Crystal record: TlPbI2Br (Pmmm)

TlPbI2Br was derived from CsPbI2Br (P21/m) by relaxing it anew from a structure of space group P21/m, then replacing Cs by Tl.

How was it computed?
Structure relaxed by PBEsol in the program VASP. Also run on that structure: r2SCAN (VASP). Relaxed separately: the machine-learned potential PET-OMat-S.

Computing times, on virtual CPUs of a shared server
Method | k-points | One run
PBEsol (VASP) | 6×4×3 | 79 s on 1 CPU
r2SCAN (VASP) | 6×4×3 | 2.5 min on 1 CPU
PET-OMat-S | n/a | under 1 s on 1 CPU
One run is the wall time to compute the 5-atom cell from scratch, at fixed geometry with those k-points, plus any analysis of its bands, orbitals and charges, which differs between methods.

A machine-learned potential finds that this structure, once disturbed, distorts and gains at least 78 meV per atom. Spin-orbit coupling is left out of the properties listed below, though the crystal holds I, Pb and Tl. The formation energy's elemental references include the Br2 molecule and the I2 molecule. In PBEsol, the valence edge lies off the points of symmetry and was only roughly located, which at times puts the hole mass 10% or more off.

Where are the atoms?
The crystal is orthorhombic (Pmmm). Its primitive cell in extended XYZ format, in Å:
5
Lattice="-4.3049 0 -0.0798 0.1055 0 -5.6947 0 -8.3322 0" pbc="T T T"
Br -2.1 0 -2.887
I 0 -2.371 0
I 0 -5.962 0
Tl -2.1 -4.166 -2.887
Pb -2.152 0 -0.04

Pb has 2 Br at 2.85 and 4 I at 3.20 Å.

What does the calculation predict?
Property | PBEsol | PET-OMat-S | r2SCAN
Band gap (eV) | 0.74 | n/a | 1.04
Formation energy (eV/atom) | −0.727 | −0.773 | n/a
Volume per atom (Å³) | 40.87 | 44.50 | n/a
Harmonic-mean hole mass (m_e) | 0.32 | n/a | 0.35
Highest TO phonon at Γ (cm⁻¹) | 116 | 101 | n/a

In PBEsol the gap is indirect; the valence edge is mainly I p, Pb s and Br p; the conduction edge is mainly Tl p.

What is known of its stability?
At 0 K, PBEsol finds it unstable, with imaginary vibration at the zone centre (down to 49i cm⁻¹).